Crystal record: Zr2Ti2CrN5 (I4mm)

The starting structure is that of TiN (Fm-3m), with 2/5 of the Ti replaced by Zr and 1/5 of the Ti replaced by Cr in one ordered arrangement.

Method
Our DFT code relaxed the cell in r2SCAN, with our DFT code's soft PAW datasets, plane waves to 500 eV, Gaussian smearing of 0.1 eV. That geometry also served for the hybrid HSE06 (our DFT code). A copy was also relaxed with PBEsol (our DFT code).

Computing times, on virtual CPUs of a shared AMD EPYC server
Method | k-points | One run
r2SCAN (our DFT code) | 10×10×10 | 2.7 min on 2 CPUs
r2SCAN (VASP) | 10×10×10 | not given
PBEsol (our DFT code) | 10×10×10 | 2.3 min on 1 CPU
MS-B86bl (VASP) | 10×10×10 | not given
r2SCAN (our DFT code, second run) | 10×10×10 | 85 s on 2 CPUs
HSE06 (our DFT code) | 10×10×10 | 1.8 min on 16 CPUs
PBEsol+DMFT (w2dynamics) | 12×12×12 | not given
One run is the wall time to compute the 10-atom cell from scratch, at fixed geometry with those k-points, plus any analysis of its bands, orbitals and charges, which differs between methods. DMFT's k-points and times are for primitive cells, which can have fewer atoms, and one run covers its bands and all the iterations of its loop.

r2SCAN tends to overstate a metal's moments. HSE06 tends to make a metal's bands too wide and its moments too large, so a GGA is often nearer to measurement. The density of states is a broadened average over interpolated bands, and can be 20% or more from the value at the Fermi level itself. Bulk Zr2Ti2CrN5 was computed with parallel spins. At its relaxed geometry under PBEsol, the lower of two antiparallel starts ends about 15 meV per magnetic atom lower, so the moment, gap and stability given are not the ground state's.

Structure
The crystal is tetragonal (I4mm). Its primitive cell in POSCAR format:
Zr2Ti2CrN5
1.0
0 3.1205 0
-3.1205 0 0
1.5603 1.5603 10.8863
N Ti Cr Zr
5 2 1 2
Direct
0.0947 0.9053 0.8106
0.6951 0.3049 0.6098
0.3025 0.6975 0.395
0.9062 0.0938 0.1877
0.5014 0.4986 0.9972
0.0011 0.9989 0.9979
0.4055 0.5945 0.189
0.5946 0.4054 0.8108
0.1933 0.8067 0.6134
0.8056 0.1944 0.3888

Properties
Property | Method and value
Formation energy (eV/atom) | r2SCAN gives −1.650, PBEsol gives −1.579
Spin moment per atom (μB) | r2SCAN gives 0.27, HSE06 gives 0.26, PBEsol gives 0.24
Volume per atom (Å³) | r2SCAN gives 10.60, PBEsol gives 10.32
Density of states at E_F (states/eV per atom) | r2SCAN gives 0.36, HSE06 gives 0.29, PBEsol gives 0.37

It has no band gap in r2SCAN. It has none in HSE06 either. Dynamical mean-field theory (PBEsol+DMFT in w2dynamics; U = 5.7 eV and J = 0.7 eV on Cr d; U = 4.6 eV and J = 0.57 eV on Ti d; a static U of 6 eV on N p) describes the paramagnet at 600 K. Such results depend on U and J, and some true Mott insulators stay metals. The paramagnet is a bad metal, in which d electrons of Cr scatter too strongly to form quasiparticles, so it has no mass enhancement. It has unscreened d moments of up to 2.8 μB.

Stability
At 0 K, PBEsol finds no imaginary vibration at the zone centre.